Relaxed structures: MoCu4

Films of MoCu4 with (110) faces were cut to different thicknesses. Each has the bulk's composition, and bare surfaces. Indices refer to the conventional cell of the ordered crystal (I4/mmm). On the cubic axes of the simpler crystal in which Cu and Mo aren't told apart, (110) is of the type {100}. The in-plane lattice was held at the bulk's, and all atoms relaxed.

MoCu4 (I4/mmm), relaxed in r2SCAN:
{"group": "I4/mmm", "cell": {"a": 2.563, "c": 18.73}, "sites": [["Cu", "4e", 0, 0, 0.2033], ["Cu", "4e", 0, 0, 0.3909], ["Mo", "2a", 0, 0, 0]]}

MoCu4 (I4/mmm), relaxed in PBEsol:
{"group": "I4/mmm", "cell": {"a": 2.554, "c": 18.606}, "sites": [["Cu", "4e", 0, 0, 0.2032], ["Cu", "4e", 0, 0, 0.3914], ["Mo", "2a", 0, 0, 0]]}

The (110) surface of MoCu4 (I4/mmm), 3.6 Å film, relaxed in r2SCAN:
10
Lattice="3.6254 0 0 -1.8127 9.3636 0 0 0 14.8063" pbc="T T F"
Cu 1.813 3.818 6.535
Cu 0 5.546 6.535
Mo 1.813 0 6.612
Cu 0 2.084 6.563
Cu 1.813 7.28 6.563
Mo 0 0 8.194
Cu 1.813 2.084 8.243
Cu 0 7.28 8.243
Cu 0 3.818 8.271
Cu 1.813 5.546 8.271

The (110) surface of MoCu4 (I4/mmm), 3.6 Å film, relaxed in PBEsol:
10
Lattice="3.6126 0 0 -1.8063 9.3031 0 0 0 14.8063" pbc="T T F"
Cu 1.806 3.788 6.539
Cu 0 5.515 6.539
Mo 1.806 0 6.609
Cu 0 2.056 6.56
Cu 1.806 7.248 6.56
Mo 0 0 8.197
Cu 1.806 2.056 8.247
Cu 0 7.248 8.247
Cu 0 3.788 8.267
Cu 1.806 5.515 8.267

The (110) surface of MoCu4 (I4/mmm), 5.4 Å film, relaxed in r2SCAN:
15
Lattice="3.6254 0 0 -1.8127 9.3636 0 0 0 16.6126" pbc="T T F"
Cu 0 2.048 6.546
Cu 1.813 3.802 6.545
Cu 0 5.561 6.545
Cu 1.813 7.316 6.546
Mo 1.813 0 6.596
Mo 0 0 8.306
Cu 1.813 2.044 8.306
Cu 0 3.813 8.306
Cu 1.813 5.55 8.306
Cu 0 7.32 8.306
Mo 1.813 0 10.016
Cu 0 2.048 10.067
Cu 1.813 3.802 10.068
Cu 0 5.561 10.068
Cu 1.813 7.316 10.067

The (110) surface of MoCu4 (I4/mmm), 5.4 Å film, relaxed in PBEsol:
15
Lattice="3.6126 0 0 -1.8063 9.3031 0 0 0 16.6126" pbc="T T F"
Cu 0 2.022 6.547
Cu 1.806 7.282 6.547
Mo 1.806 0 6.592
Cu 1.806 3.774 6.551
Cu 0 5.529 6.551
Mo 0 0 8.306
Cu 1.806 2.02 8.306
Cu 0 3.783 8.306
Cu 1.806 5.52 8.306
Cu 0 7.283 8.306
Mo 1.806 0 10.021
Cu 0 2.022 10.065
Cu 1.806 3.774 10.062
Cu 0 5.529 10.062
Cu 1.806 7.282 10.065

The (110) surface of MoCu4 (I4/mmm), 7.2 Å film, relaxed in r2SCAN:
20
Lattice="3.6254 0 0 -1.8127 9.3636 0 0 0 18.4189" pbc="T T F"
Mo 1.813 0 6.522
Cu 0 2.101 6.541
Cu 1.813 7.263 6.541
Cu 1.813 3.811 6.563
Cu 0 5.553 6.563
Mo 0 0 8.137
Cu 1.813 2.017 8.317
Cu 0 3.805 8.319
Cu 1.813 5.559 8.319
Cu 0 7.347 8.317
Cu 0 2.017 10.102
Cu 1.813 3.805 10.1
Cu 0 5.559 10.1
Cu 1.813 7.347 10.102
Mo 1.813 0 10.282
Mo 0 0 11.897
Cu 1.813 2.101 11.878
Cu 0 3.811 11.856
Cu 1.813 5.553 11.856
Cu 0 7.263 11.878

The (110) surface of MoCu4 (I4/mmm), 7.2 Å film, relaxed in PBEsol:
20
Lattice="3.6126 0 0 -1.8063 9.3031 0 0 0 18.4189" pbc="T T F"
Mo 1.806 0 6.535
Cu 0 2.072 6.547
Cu 1.806 7.231 6.547
Cu 1.806 3.782 6.571
Cu 0 5.521 6.571
Mo 0 0 8.154
Cu 1.806 1.996 8.321
Cu 0 3.777 8.321
Cu 1.806 5.526 8.321
Cu 0 7.307 8.321
Cu 0 1.996 10.098
Cu 1.806 3.777 10.098
Cu 0 5.526 10.098
Cu 1.806 7.307 10.098
Mo 1.806 0 10.265
Cu 0 3.782 11.848
Cu 1.806 5.521 11.848
Mo 0 0 11.884
Cu 1.806 2.072 11.872
Cu 0 7.231 11.872
